Relaxed structures: AgInTe2

The amount of Mo in AgInTe2 was varied, by putting it in place of one Ag atom in cells of 40 and 16 atoms. In each cell the atoms and the lattice relaxed.

Mo substituting for Ag in AgInTe2 (I-42d), 10% Mo, spin-polarized, relaxed in r2SCAN (doubtful: the run may have ended in a false, metastable or unconverged electronic or spin state):
{"group": "I-4", "cell": {"a": 14.522, "c": 12.968}, "sites": [["Ag", "2b", 0, 0, 0.5], ["Ag", "8g", 0.0977, 0.6996, 0.9986], ["Ag", "8g", 0.099, 0.1983, 0.2518], ["In", "2a", 0, 0, 0], ["In", "2c", 0, 0.5, 0.25], ["In", "8g", 0.0989, 0.6986, 0.4983], ["In", "8g", 0.1028, 0.2009, 0.7543], ["Mo", "2d", 0, 0.5, 0.75], ["Te", "8g", 0.0485, 0.3476, 0.127], ["Te", "8g", 0.0496, 0.3607, 0.6326], ["Te", "8g", 0.0505, 0.8519, 0.3753], ["Te", "8g", 0.0515, 0.8495, 0.8748], ["Te", "8g", 0.2453, 0.2504, 0.3793]]}

Mo substituting for Ag in AgInTe2 (I-42d), 10% Mo, spin-polarized, relaxed in PBEsol:
{"group": "I-4", "cell": {"a": 14.346, "c": 12.873}, "sites": [["Ag", "2b", 0, 0, 0.5], ["Ag", "8g", 0.0969, 0.6995, 0.9985], ["Ag", "8g", 0.0994, 0.1991, 0.2516], ["In", "2a", 0, 0, 0], ["In", "2c", 0, 0.5, 0.25], ["In", "8g", 0.0978, 0.6995, 0.4983], ["In", "8g", 0.1036, 0.2003, 0.7555], ["Mo", "2d", 0, 0.5, 0.75], ["Te", "8g", 0.0478, 0.3458, 0.1266], ["Te", "8g", 0.0479, 0.8538, 0.3744], ["Te", "8g", 0.0519, 0.3623, 0.6335], ["Te", "8g", 0.0539, 0.8487, 0.8747], ["Te", "8g", 0.2426, 0.2516, 0.3804]]}

Mo substituting for Ag in AgInTe2 (I-42d), 25% Mo, spin-polarized, relaxed in r2SCAN (doubtful: the run may have ended in a false, metastable or unconverged electronic or spin state):
16
Lattice="-3.2658 3.2299 -6.499 3.2658 -3.2299 -6.499 -6.5607 -6.4889 0" pbc="T T T"
Ag -0.007 -3.237 -9.696
Te -4.976 -4.679 -8.22
Te -1.622 -1.636 -8.086
In -6.513 -6.461 -6.508
In -0.062 -6.502 -6.508
Ag -3.328 -3.149 -6.501
Ag -3.219 3.134 -6.501
Te -4.681 -8.015 -4.838
Te -1.894 -4.949 -4.838
Te -4.904 -1.591 -4.84
Te -1.642 1.576 -4.84
Mo -3.288 -6.482 -3.261
In -6.553 -3.252 -3.263
In -0.007 -3.237 -3.282
Te -4.865 -5.054 -1.721
Te -1.658 -1.609 -1.587

Mo substituting for Ag in AgInTe2 (I-42d), 25% Mo, spin-polarized, relaxed in PBEsol (doubtful):
16
Lattice="-3.2286 3.206 -6.4356 3.2286 -3.206 -6.4356 -6.4776 -6.4325 0" pbc="T T T"
In -3.244 -6.427 -9.634
Ag -0.005 -3.211 -9.587
Te -4.91 -4.575 -8.136
Te -1.607 -1.645 -8.014
In -0.061 -6.46 -6.445
In -6.426 -6.395 -6.445
Ag -3.304 -3.085 -6.439
Ag -3.163 3.074 -6.439
Te -4.569 -7.975 -4.814
Te -1.919 -4.879 -4.814
Te -4.818 -1.568 -4.771
Te -1.649 1.557 -4.771
Mo -3.244 -6.427 -3.253
In -0.005 -3.211 -3.26
Te -4.807 -5.074 -1.701
Te -1.631 -1.571 -1.579
